Monoclinic In4Se5S3 from first principles

This crystal was built from InSe2 (C2/m) by replacing 37.5% of the Se by S in an ordered pattern.

The geometry is from rVV10 (420 eV cutoff) under symmetry constraints. Values from the hybrid HSE06+D3(BJ) and r2SCAN+D3(BJ) follow a separate relaxation.

Computing times, on virtual CPUs of a shared AMD EPYC server
Method | k-points | One run
rVV10 | 6×4×6 | 2.5 min on 1 CPU
r2SCAN+D3(BJ) | 6×4×6 | 2 min on 1 CPU
HSE06+D3(BJ) | 4×2×4 | 2.8 min on 2 CPUs
One run is the wall time to compute the 12-atom cell from scratch, at fixed geometry with those k-points, plus any analysis of its bands, orbitals and charges, which differs between methods. Semilocal runs correct the energies, forces and stresses of HSE06+D3(BJ) for a coarse k-mesh, and a single run's time leaves them out.

The formation energy's elemental references include the S8 molecule. HSE06+D3(BJ): In tests on layered crystals, this functional made a layer's own lattice about 1% too small, and put the layers about 3% too close. The HSE06+D3(BJ) k-mesh is coarse, which can put its gap about 0.1 eV off. The geometry comes from the rVV10 functional, which tends to make lattice constants too large, by up to about 3%.

Band gap (eV): rVV10 gives 0.00, HSE06+D3(BJ) gives 0.99, r2SCAN+D3(BJ) gives 0.55
Formation energy (eV/atom): rVV10 gives −0.401, HSE06+D3(BJ) gives −0.528, r2SCAN+D3(BJ) gives −0.556
Volume per atom (Å³): rVV10 gives 25.73, HSE06+D3(BJ) gives 23.64, r2SCAN+D3(BJ) gives 24.79
Bulk modulus (GPa): rVV10 gives 36

It has no band gap in rVV10.

At 0 K, rVV10 finds no imaginary vibration at the zone centre, though r2SCAN+D3(BJ) finds a vibration that is very soft or unstable. Its rVV10 energy of mixing from InSe2 and InS2 in the C2/m structure is +13 meV/atom.

The crystal is monoclinic (Cm). Its primitive cell in fractional coordinates:
a, b, c = 3.928, 7.335, 11.206 Å; α, β, γ = 103.51°, 100.09°, 90°
S 0.4347 0.1123 0.8695
S 0.9334 0.6163 0.8669
S 0.2056 0.7992 0.4112
Se 0.0622 0.3894 0.1243
Se 0.5604 0.8783 0.1209
Se 0.7038 0.3029 0.4075
Se 0.2941 0.6966 0.5882
Se 0.7984 0.1959 0.5969
In 0.1204 0.1073 0.2408
In 0.6269 0.6157 0.2537
In 0.3815 0.3924 0.763
In 0.8785 0.8938 0.757